Relaxed structures: Ge3Si3N8

In Ge3Si3N8, a fraction x of the Si atoms was replaced by Sn. Every composition used one cell of 14 atoms with 3 of these sites, and the atoms and the lattice relaxed.

Ge3SnSi2N8 (Pm), relaxed in PBEsol (GPAW):
{"group": "Pm", "cell": {"a": 8.072, "b": 3.086, "c": 8.072, "beta": 119.7}, "sites": [["Ge", "1b", 0.4044, 0.5, 0.2211], ["Ge", "1b", 0.7537, 0.5, 0.1619], ["Ge", "1b", 0.8326, 0.5, 0.5974], ["N", "1a", 0.3252, 0, 0.2813], ["N", "1a", 0.3542, 0, 0.694], ["N", "1a", 0.702, 0, 0.0177], ["N", "1a", 0.986, 0, 0.6822], ["N", "1b", 0.0039, 0.5, 0.342], ["N", "1b", 0.301, 0.5, 0.9568], ["N", "1b", 0.663, 0.5, 0.7001], ["N", "1b", 0.6651, 0.5, 0.3332], ["Si", "1a", 0.239, 0, 0.8291], ["Si", "1a", 0.5974, 0, 0.7697], ["Sn", "1a", 0.1724, 0, 0.4135]]}
